Relaxed structures from a DFT study of Al on Ge's site in Ge (Fd-3m)

They can include metastable forms, forms that only their symmetry keeps from distorting, and reference structures, such as a clean host or a free molecule. Many lattices were held, and may come from another functional.

A supercell with the defect (1 Al and 63 Ge atoms, charge -1), relaxed in r2SCAN:
64
Lattice="0 0 11.3609 0 -11.3609 0 11.3609 0 0" pbc="T T T"
Al 0.711 -10.652 0.709
Ge 6.391 -10.651 0.71
Ge 3.55 -7.811 0.688
Ge 9.232 -7.812 0.731
Ge 0.71 -4.971 0.709
Ge 6.391 -4.971 0.71
Ge 3.551 -2.13 0.731
Ge 9.231 -2.13 0.687
Ge 4.96 -9.232 2.129
Ge 10.657 -9.237 2.124
Ge 2.127 -6.4 2.129
Ge 7.806 -6.386 2.126
Ge 4.975 -3.554 2.126
Ge 10.652 -3.54 2.128
Ge 2.124 -0.704 2.125
Ge 7.82 -0.708 2.129
Ge 3.55 -10.673 3.55
Ge 9.231 -10.63 3.549
Ge 0.689 -7.812 3.549
Ge 6.389 -7.814 3.546
Ge 3.547 -4.972 3.546
Ge 9.235 -4.969 3.546
Ge 0.732 -2.131 3.549
Ge 6.393 -2.127 3.546
Ge 2.128 -9.232 4.961
Ge 7.805 -9.234 4.976
Ge 4.968 -6.392 4.969
Ge 10.655 -6.386 4.975
Ge 2.125 -3.554 4.976
Ge 7.812 -3.548 4.969
Ge 4.975 -0.705 4.976
Ge 10.653 -0.708 4.961
Ge 0.711 -10.651 6.39
Ge 6.391 -10.651 6.39
Ge 3.548 -7.814 6.389
Ge 9.235 -7.815 6.392
Ge 0.711 -4.971 6.39
Ge 6.391 -4.971 6.39
Ge 3.547 -2.127 6.391
Ge 9.234 -2.127 6.388
Ge 4.975 -9.234 7.807
Ge 10.652 -9.232 7.822
Ge 2.126 -6.385 7.807
Ge 7.812 -6.392 7.813
Ge 10.654 -3.555 7.806
Ge 4.967 -3.548 7.813
Ge 2.127 -0.708 7.822
Ge 7.806 -0.705 7.807
Ge 9.232 -10.674 9.231
Ge 3.55 -10.63 9.231
Ge 0.733 -7.812 9.231
Ge 6.393 -7.815 9.234
Ge 3.547 -4.969 9.234
Ge 9.234 -4.973 9.234
Ge 0.688 -2.131 9.23
Ge 6.389 -2.127 9.233
Ge 2.123 -9.237 10.658
Ge 7.821 -9.233 10.654
Ge 4.975 -6.386 10.656
Ge 10.653 -6.4 10.653
Ge 7.805 -3.554 10.656
Ge 2.127 -3.54 10.653
Ge 4.96 -0.707 10.653
Ge 10.657 -0.704 10.658

A supercell with the defect (1 Al and 215 Ge atoms, charge -1), relaxed in r2SCAN:
216
Lattice="0 0 17.0413 0 -17.0413 0 17.0413 0 0" pbc="T T T"
Al 0.713 -16.335 0.707
Ge 6.384 -16.331 0.71
Ge 12.08 -16.333 0.708
Ge 3.554 -13.49 0.687
Ge 9.232 -13.493 0.709
Ge 14.913 -13.492 0.73
Ge 0.711 -10.66 0.709
Ge 6.398 -10.645 0.708
Ge 12.067 -10.647 0.71
Ge 3.55 -7.811 0.71
Ge 9.232 -7.811 0.71
Ge 14.913 -7.812 0.709
Ge 0.711 -4.964 0.71
Ge 6.396 -4.976 0.711
Ge 12.065 -4.978 0.707
Ge 3.55 -2.13 0.735
Ge 9.231 -2.13 0.709
Ge 14.91 -2.134 0.686
Ge 4.957 -14.912 2.129
Ge 10.654 -14.912 2.129
Ge 16.337 -14.917 2.124
Ge 2.129 -12.084 2.129
Ge 7.809 -12.072 2.131
Ge 13.485 -12.065 2.125
Ge 4.969 -9.231 2.131
Ge 10.648 -9.228 2.13
Ge 16.332 -9.234 2.129
Ge 2.129 -6.387 2.131
Ge 7.813 -6.393 2.131
Ge 13.491 -6.389 2.131
Ge 4.977 -3.556 2.126
Ge 10.651 -3.549 2.131
Ge 16.332 -3.537 2.13
Ge 2.124 -0.704 2.131
Ge 7.807 -0.708 2.13
Ge 13.504 -0.709 2.129
Ge 9.232 -16.332 3.548
Ge 14.913 -16.311 3.549
Ge 0.689 -13.493 3.549
Ge 6.386 -13.497 3.545
Ge 12.075 -13.492 3.549
Ge 3.546 -10.657 3.544
Ge 9.232 -10.653 3.549
Ge 14.912 -10.654 3.55
Ge 0.711 -7.812 3.548
Ge 6.391 -7.812 3.55
Ge 12.072 -7.811 3.549
Ge 9.232 -4.97 3.55
Ge 14.917 -4.966 3.544
Ge 12.077 -2.127 3.544
Ge 3.554 -16.355 3.551
Ge 3.552 -4.969 3.551
Ge 0.734 -2.133 3.551
Ge 6.39 -2.131 3.551
Ge 2.129 -14.912 4.958
Ge 7.809 -14.91 4.97
Ge 13.485 -14.917 4.977
Ge 4.968 -12.072 4.969
Ge 10.651 -12.072 4.969
Ge 16.337 -12.064 4.977
Ge 2.13 -9.231 4.97
Ge 7.81 -9.231 4.97
Ge 13.492 -9.231 4.97
Ge 4.969 -6.39 4.971
Ge 10.651 -6.39 4.97
Ge 16.33 -6.389 4.97
Ge 2.125 -3.557 4.98
Ge 7.81 -3.549 4.971
Ge 13.492 -3.548 4.969
Ge 4.978 -0.704 4.98
Ge 10.652 -0.71 4.97
Ge 16.332 -0.709 4.958
Ge 0.711 -16.333 6.382
Ge 6.398 -16.333 6.396
Ge 12.067 -16.331 6.394
Ge 3.546 -13.497 6.384
Ge 9.232 -13.492 6.389
Ge 14.912 -13.492 6.387
Ge 6.39 -10.653 6.388
Ge 12.073 -10.653 6.388
Ge 0.71 -10.647 6.395
Ge 3.551 -7.812 6.39
Ge 9.231 -7.811 6.389
Ge 14.912 -7.811 6.389
Ge 0.712 -4.978 6.396
Ge 6.391 -4.97 6.39
Ge 12.073 -4.97 6.388
Ge 3.552 -2.131 6.389
Ge 9.232 -2.131 6.39
Ge 14.917 -2.127 6.384
Ge 4.969 -14.91 7.81
Ge 10.648 -14.911 7.813
Ge 16.332 -14.912 7.808
Ge 2.13 -12.071 7.81
Ge 7.81 -12.071 7.81
Ge 13.492 -12.072 7.81
Ge 4.97 -9.231 7.811
Ge 10.651 -9.231 7.81
Ge 16.331 -9.228 7.813
Ge 2.13 -6.393 7.815
Ge 7.81 -6.39 7.811
Ge 13.491 -6.39 7.81
Ge 4.969 -3.549 7.812
Ge 10.651 -3.55 7.811
Ge 16.33 -3.549 7.81
Ge 2.128 -0.708 7.809
Ge 7.813 -0.71 7.815
Ge 13.491 -0.71 7.81
Ge 3.55 -16.332 9.23
Ge 9.232 -16.331 9.23
Ge 14.913 -16.332 9.229
Ge 0.711 -13.493 9.229
Ge 6.391 -13.491 9.23
Ge 12.072 -13.492 9.23
Ge 3.551 -10.652 9.23
Ge 9.231 -10.652 9.23
Ge 14.912 -10.653 9.23
Ge 0.71 -7.812 9.23
Ge 6.39 -7.811 9.231
Ge 12.072 -7.811 9.23
Ge 3.55 -4.97 9.232
Ge 9.231 -4.97 9.231
Ge 14.911 -4.971 9.229
Ge 0.71 -2.13 9.23
Ge 6.39 -2.13 9.232
Ge 12.072 -2.131 9.229
Ge 7.813 -14.911 10.649
Ge 2.13 -9.226 10.648
Ge 16.33 -6.393 10.648
Ge 10.646 -0.71 10.648
Ge 2.128 -14.911 10.654
Ge 13.491 -14.911 10.652
Ge 4.969 -12.071 10.652
Ge 10.651 -12.071 10.652
Ge 16.33 -12.072 10.652
Ge 7.81 -9.23 10.652
Ge 13.491 -9.231 10.652
Ge 4.969 -6.388 10.653
Ge 10.65 -6.39 10.652
Ge 2.129 -3.548 10.654
Ge 7.808 -3.549 10.653
Ge 13.491 -3.549 10.651
Ge 4.968 -0.71 10.654
Ge 16.331 -0.708 10.654
Ge 0.711 -16.331 12.077
Ge 6.396 -16.33 12.065
Ge 12.065 -16.334 12.063
Ge 3.552 -13.491 12.072
Ge 9.232 -13.491 12.071
Ge 14.916 -13.497 12.075
Ge 6.391 -10.651 12.071
Ge 12.073 -10.653 12.071
Ge 0.712 -10.646 12.064
Ge 3.55 -7.81 12.072
Ge 9.231 -7.811 12.071
Ge 14.911 -7.812 12.071
Ge 0.708 -4.977 12.065
Ge 6.388 -4.968 12.073
Ge 12.072 -4.971 12.071
Ge 3.544 -2.124 12.078
Ge 9.23 -2.131 12.072
Ge 14.911 -2.132 12.072
Ge 4.977 -14.915 13.485
Ge 10.651 -14.911 13.492
Ge 16.332 -14.912 13.505
Ge 2.125 -12.061 13.484
Ge 7.81 -12.071 13.492
Ge 13.492 -12.073 13.493
Ge 4.969 -9.229 13.493
Ge 10.651 -9.231 13.491
Ge 16.33 -9.231 13.492
Ge 2.129 -6.387 13.493
Ge 7.808 -6.388 13.492
Ge 13.491 -6.39 13.492
Ge 16.335 -3.557 13.485
Ge 4.966 -3.546 13.496
Ge 10.649 -3.549 13.492
Ge 2.126 -0.706 13.508
Ge 7.807 -0.71 13.494
Ge 13.482 -0.705 13.484
Ge 14.91 -16.355 14.908
Ge 3.55 -16.307 14.912
Ge 9.231 -16.332 14.911
Ge 0.734 -13.49 14.908
Ge 6.39 -13.491 14.91
Ge 12.077 -13.497 14.915
Ge 3.552 -10.652 14.91
Ge 9.232 -10.652 14.911
Ge 14.917 -10.657 14.915
Ge 0.71 -7.811 14.911
Ge 6.39 -7.81 14.911
Ge 12.072 -7.812 14.91
Ge 3.544 -4.964 14.917
Ge 9.23 -4.97 14.911
Ge 14.911 -4.97 14.91
Ge 0.685 -2.13 14.911
Ge 6.384 -2.124 14.917
Ge 12.072 -2.132 14.909
Ge 2.124 -14.911 16.338
Ge 7.807 -14.911 16.333
Ge 13.504 -14.912 16.332
Ge 4.978 -12.061 16.337
Ge 10.652 -12.071 16.331
Ge 16.332 -12.083 16.332
Ge 2.128 -9.232 16.333
Ge 7.813 -9.226 16.331
Ge 13.491 -9.232 16.331
Ge 4.968 -6.387 16.332
Ge 10.646 -6.393 16.331
Ge 16.331 -6.387 16.333
Ge 13.482 -3.558 16.336
Ge 2.126 -3.534 16.336
Ge 7.807 -3.548 16.332
Ge 4.954 -0.706 16.336
Ge 10.653 -0.708 16.333
Ge 16.331 -0.704 16.338

A supercell with the defect (1 Al and 63 Ge atoms, charge -1), relaxed in HSE06 with r2SCAN's correction to the forces for the k-mesh:
64
Lattice="0 0 11.3504 0 -11.3504 0 11.3504 0 0" pbc="T T T"
Al 0.71 -10.641 0.709
Ge 6.385 -10.642 0.709
Ge 3.547 -7.804 0.687
Ge 9.223 -7.804 0.73
Ge 0.71 -4.966 0.709
Ge 6.386 -4.966 0.708
Ge 3.548 -2.129 0.729
Ge 9.223 -2.129 0.687
Ge 4.954 -9.223 2.127
Ge 10.644 -9.226 2.125
Ge 2.125 -6.394 2.127
Ge 7.798 -6.379 2.125
Ge 4.97 -3.551 2.125
Ge 10.642 -3.535 2.127
Ge 2.123 -0.704 2.124
Ge 7.813 -0.707 2.127
Ge 3.547 -10.663 3.546
Ge 9.223 -10.621 3.547
Ge 0.688 -7.804 3.546
Ge 6.384 -7.808 3.543
Ge 3.545 -4.969 3.543
Ge 9.227 -4.965 3.543
Ge 0.732 -2.129 3.546
Ge 6.387 -2.126 3.543
Ge 2.125 -9.223 4.956
Ge 7.798 -9.225 4.972
Ge 4.963 -6.386 4.964
Ge 10.645 -6.379 4.972
Ge 2.123 -3.551 4.971
Ge 7.804 -3.544 4.964
Ge 4.97 -0.704 4.971
Ge 10.642 -0.707 4.957
Ge 0.71 -10.641 6.384
Ge 6.386 -10.642 6.384
Ge 3.544 -7.808 6.382
Ge 9.226 -7.807 6.385
Ge 0.711 -4.966 6.384
Ge 6.385 -4.967 6.384
Ge 3.544 -2.126 6.385
Ge 9.227 -2.126 6.382
Ge 4.97 -9.226 7.8
Ge 10.642 -9.223 7.815
Ge 2.124 -6.379 7.8
Ge 7.804 -6.386 7.806
Ge 10.645 -3.551 7.799
Ge 4.962 -3.544 7.806
Ge 2.126 -0.707 7.814
Ge 7.798 -0.705 7.799
Ge 9.223 -10.664 9.222
Ge 3.548 -10.621 9.221
Ge 0.732 -7.804 9.222
Ge 6.387 -7.808 9.225
Ge 3.545 -4.965 9.225
Ge 9.227 -4.969 9.224
Ge 0.689 -2.13 9.221
Ge 6.384 -2.126 9.224
Ge 2.123 -9.227 10.646
Ge 7.813 -9.224 10.644
Ge 4.97 -6.379 10.646
Ge 10.642 -6.394 10.644
Ge 7.798 -3.551 10.645
Ge 2.125 -3.536 10.644
Ge 4.956 -0.707 10.644
Ge 10.646 -0.704 10.646

A supercell with the defect (1 Al and 63 Ge atoms, charge -1), relaxed in PBEsol with r2SCAN's correction to the forces for the k-mesh:
64
Lattice="0 0 11.4023 0 -11.4023 0 11.4023 0 0" pbc="T T T"
Al 0.713 -10.689 0.713
Ge 6.415 -10.69 0.712
Ge 3.563 -7.841 0.69
Ge 9.266 -7.841 0.733
Ge 0.714 -4.99 0.712
Ge 6.415 -4.989 0.712
Ge 3.563 -2.138 0.734
Ge 9.266 -2.138 0.689
Ge 4.977 -9.265 2.137
Ge 10.695 -9.271 2.131
Ge 2.136 -6.424 2.137
Ge 7.834 -6.409 2.134
Ge 4.992 -3.567 2.134
Ge 10.691 -3.551 2.136
Ge 2.129 -0.704 2.13
Ge 7.849 -0.711 2.137
Ge 3.563 -10.713 3.561
Ge 9.266 -10.669 3.562
Ge 0.691 -7.841 3.561
Ge 6.413 -7.843 3.559
Ge 3.561 -4.991 3.559
Ge 9.269 -4.988 3.559
Ge 0.735 -2.138 3.561
Ge 6.416 -2.136 3.559
Ge 2.136 -9.265 4.979
Ge 7.834 -9.268 4.994
Ge 4.986 -6.415 4.988
Ge 10.694 -6.409 4.993
Ge 2.133 -3.567 4.993
Ge 7.841 -3.561 4.987
Ge 4.992 -0.708 4.994
Ge 10.691 -0.71 4.979
Ge 0.714 -10.69 6.413
Ge 6.415 -10.691 6.413
Ge 3.561 -7.843 6.412
Ge 9.269 -7.843 6.414
Ge 0.714 -4.989 6.413
Ge 6.415 -4.989 6.414
Ge 3.56 -2.135 6.414
Ge 9.269 -2.136 6.411
Ge 4.992 -9.268 7.835
Ge 2.132 -6.409 7.836
Ge 7.84 -6.415 7.842
Ge 4.984 -3.56 7.842
Ge 10.693 -3.567 7.835
Ge 7.834 -0.708 7.836
Ge 10.69 -9.266 7.851
Ge 2.135 -0.71 7.852
Ge 3.564 -10.669 9.265
Ge 9.266 -10.713 9.264
Ge 0.735 -7.842 9.264
Ge 6.416 -7.844 9.267
Ge 3.56 -4.988 9.267
Ge 9.269 -4.991 9.267
Ge 0.691 -2.138 9.265
Ge 6.412 -2.136 9.267
Ge 2.129 -9.272 10.699
Ge 7.849 -9.265 10.692
Ge 4.992 -6.408 10.695
Ge 10.691 -6.424 10.693
Ge 2.135 -3.551 10.693
Ge 7.834 -3.567 10.694
Ge 4.977 -0.709 10.693
Ge 10.698 -0.702 10.7
